Crystal record: Ga4TeSeS2 (P3m1)

Ga4TeSeS2 was derived from Ga2SeS (P-6m2; itself made from GaSe by substitution) by replacing 50% of the Se by Te in an ordered pattern.

Method
We optimised the atoms and lattice with plane-wave PBE+D3(BJ) in GPAW, keeping the symmetry. We then ran the hybrid PBE0 (VASP) on the result. For comparison we relaxed it with the machine-learned potential PET-OMat-S+D3(BJ).

Computing times, on virtual CPUs of a shared server
Method | k-points | One run
PBE+D3(BJ) (GPAW) | 8×8×2 | 49 s on 2 CPUs
r2SCAN+D4 (VASP) | 8×8×2 | not given
PBE0 (VASP) | 5×5×1 | not given
PET-OMat-S+D3(BJ) | n/a | under 1 s on 1 CPU
One run is the wall time to compute the 8-atom cell from scratch, at fixed geometry with those k-points, plus any analysis of its bands, orbitals and charges, which differs between methods.

Spin-orbit coupling is left out of the properties listed below, though the crystal holds Te. The formation energy's elemental references include the S8 molecule.

Structure
Trigonal, P3m1 (No. 156), with a = 3.776 Å, c = 15.736 Å
S 1b (1/3, 2/3, 0.8610), 1b (1/3, 2/3, 0.1462)
Ga 1a (0, 0, 0.0821), 1a (0, 0, 0.9257), 1b (1/3, 2/3, 0.4150), 1b (1/3, 2/3, 0.5701)
Te 1c (2/3, 1/3, 0.6605)
Se 1c (2/3, 1/3, 0.3395)

Stability
At 0 K, PBE+D3(BJ) finds no imaginary vibration at the zone centre. Its PBE+D3(BJ) energy of mixing from Ga2SeS and Ga2TeS in the P-6m2 structure is +8 meV/atom.

Properties
Method | Band gap (eV) | Formation energy (eV/atom) | Volume per atom (Å³) | Bulk modulus (GPa)
PBE+D3(BJ) | 0.09 | −0.542 | 24.29 | 32
PBE0 | 1.53 | n/a | n/a | n/a
PET-OMat-S+D3(BJ) | n/a | −0.531 | 24.11 | 31

The PBE+D3(BJ) gap is so narrow that the bands may be crossed or inverted. G0W0@PBE in the program VASP has no result, as it needs a gap in the underlying bands, and they have none.